Relaxed structures: Ta2NbGe6

The outermost plane of Ta on both faces of a (001) film of Ta2NbGe6 was replaced by Ti, Hf or W. The film has 18 atoms in its cell. They relaxed, at the in-plane lattice that an earlier step gave it.

A (001) film of Ta2NbGe6, about 14 Å thick ({0001} on the underlying hexagonal axes), relaxed in PBE (GPAW):
18
Lattice="4.9993 -0.0004 0 -2.4991 4.3299 0 0 0 24.357" pbc="T T F"
Ge 0.094 1.559 6.278
Ge 2.406 2.77 6.278
Ta 2.5 0 6.62
Ge 3.82 0.733 8.707
Ge -1.319 3.597 8.707
Nb 1.25 2.165 8.815
Ge 1.241 0.697 11.025
Ta -1.25 2.165 11.042
Ge 1.259 3.633 11.025
Ta 2.5 0 13.315
Ge -0.017 1.424 13.332
Ge 2.517 2.906 13.332
Nb 1.25 2.165 15.542
Ge 3.775 0.655 15.65
Ge -1.275 3.674 15.65
Ta -1.25 2.165 17.737
Ge 1.303 0.861 18.08
Ge 1.197 3.468 18.08

A (001) film of Ta2NbGe6, about 14 Å thick ({0001} on the underlying hexagonal axes), with Ti for the outermost Ta, relaxed in PBE (GPAW):
18
Lattice="4.9993 -0.0004 0 -2.4991 4.3299 0 0 0 24.8122" pbc="T T F"
Ge 0.059 1.577 6.592
Ge 2.442 2.752 6.592
Ti 2.5 0 6.802
Ge 3.791 0.722 8.92
Ge -1.29 3.608 8.92
Nb 1.25 2.165 9.062
Ge 1.236 0.695 11.261
Ta -1.25 2.165 11.258
Ge 1.264 3.634 11.261
Ta 2.5 0 13.554
Ge -0.016 1.418 13.551
Ge 2.516 2.911 13.551
Nb 1.25 2.165 15.75
Ge 3.77 0.686 15.893
Ge -1.269 3.644 15.893
Ti -1.25 2.165 18.01
Ge 1.337 0.839 18.22
Ge 1.164 3.49 18.22

A (001) film of Ta2NbGe6, about 14 Å thick ({0001} on the underlying hexagonal axes), with Hf for the outermost Ta, relaxed in PBE (GPAW):
18
Lattice="4.9993 -0.0004 0 -2.4991 4.3299 0 0 0 24.8122" pbc="T T F"
Ge 0.051 1.512 6.589
Ge 2.449 2.818 6.589
Hf 2.5 0 6.675
Ge 3.792 0.722 8.938
Ge -1.292 3.607 8.938
Nb 1.25 2.165 9.041
Ge 1.238 0.7 11.257
Ta -1.25 2.165 11.266
Ge 1.262 3.63 11.257
Ta 2.5 0 13.546
Ge -0.013 1.422 13.555
Ge 2.513 2.907 13.555
Nb 1.25 2.165 15.771
Ge 3.77 0.684 15.874
Ge -1.27 3.646 15.874
Hf -1.25 2.165 18.137
Ge 1.284 0.8 18.224
Ge 1.216 3.529 18.224

A (001) film of Ta2NbGe6, about 14 Å thick ({0001} on the underlying hexagonal axes), with W for the outermost Ta, relaxed in PBE (GPAW):
18
Lattice="4.9993 -0.0004 0 -2.4991 4.3299 0 0 0 24.8122" pbc="T T F"
Ge 0.094 1.544 6.531
Ge 2.406 2.786 6.531
W 2.5 0 6.949
Ge 3.842 0.736 8.925
Ge -1.342 3.594 8.925
Nb 1.25 2.165 9.051
Ge 1.241 0.694 11.256
Ta -1.25 2.165 11.269
Ge 1.26 3.636 11.256
Ta 2.5 0 13.543
Ge -0.019 1.421 13.557
Ge 2.52 2.908 13.557
Nb 1.25 2.165 15.761
Ge 3.783 0.634 15.887
Ge -1.283 3.695 15.887
W -1.25 2.165 17.863
Ge 1.29 0.853 18.282
Ge 1.21 3.477 18.282
